Crystal record: HfZrTiAlN (Pmma)

HfZrTiAlN was built from Hf3AlN (Cmcm) by replacing 66.7% of the Hf by Zr in an ordered pattern, then making a 2 + 2 superlattice of Zr and Ti (010) planes (on the ordered crystal's own axes).

The geometry is from r2SCAN (our DFT code, 500 eV cutoff) under symmetry constraints. Values from the hybrid HSE06 (our DFT code) and PBEsol (our DFT code) follow a separate relaxation.

Computing times, on virtual CPUs of a shared AMD EPYC server
Method | k-points | One run
r2SCAN (our DFT code) | 10×4×3 | 1.7 min on 2 CPUs
r2SCAN (VASP) | 10×4×3 | not given
PBEsol (our DFT code) | 10×4×3 | 2 min on 1 CPU
HSE06 (our DFT code) | 10×4×3 | 84 s on 12 CPUs
HISS (our DFT code) | 10×4×3 | 83 s on 12 CPUs
One run is the wall time to compute the 20-atom cell from scratch, at fixed geometry with those k-points, plus any analysis of its bands, orbitals and charges, which differs between methods.

HSE06 tends to make a metal's bands too wide and its moments too large, so a GGA is often nearer to measurement. The density of states is a broadened average over interpolated bands, and can be 20% or more from the value at the Fermi level itself. The k-mesh alone can make changes of about 3% in the density of states, so its trend here is hardly resolved.

Formation energy (eV/atom): r2SCAN gives −1.065, HSE06 gives −1.037, PBEsol gives −1.042
Volume per atom (Å³): r2SCAN gives 16.01, HSE06 gives 15.91, PBEsol gives 15.71
Density of states within 0.4 eV of E_F (states/eV per atom): r2SCAN gives 0.51, HSE06 gives 0.39, PBEsol gives 0.57

It has no band gap in r2SCAN, and the states at the Fermi level are mainly Ti d, Zr d and Hf d. It has none in HSE06 or HISS either.

At 0 K, PBEsol finds no imaginary vibration at the zone centre.

data_HfZrTiAlN
_symmetry_space_group_name_H-M 'Pmma'
_symmetry_Int_Tables_number 51
_cell_length_a 8.811
_cell_length_b 3.248
_cell_length_c 11.19
_cell_angle_alpha 90
_cell_angle_beta 90
_cell_angle_gamma 90
loop_
_atom_site_label
_atom_site_fract_x
_atom_site_fract_y
_atom_site_fract_z
N1 0 0 0
N2 0 0.5 0.5
Al1 0.25 0.5 0.2617
Al2 0.25 0 0.7381
Hf1 0.25 0 0.046
Hf2 0.25 0.5 0.536
Ti1 0.0353 0 0.3804
Zr1 0.5419 0.5 0.1331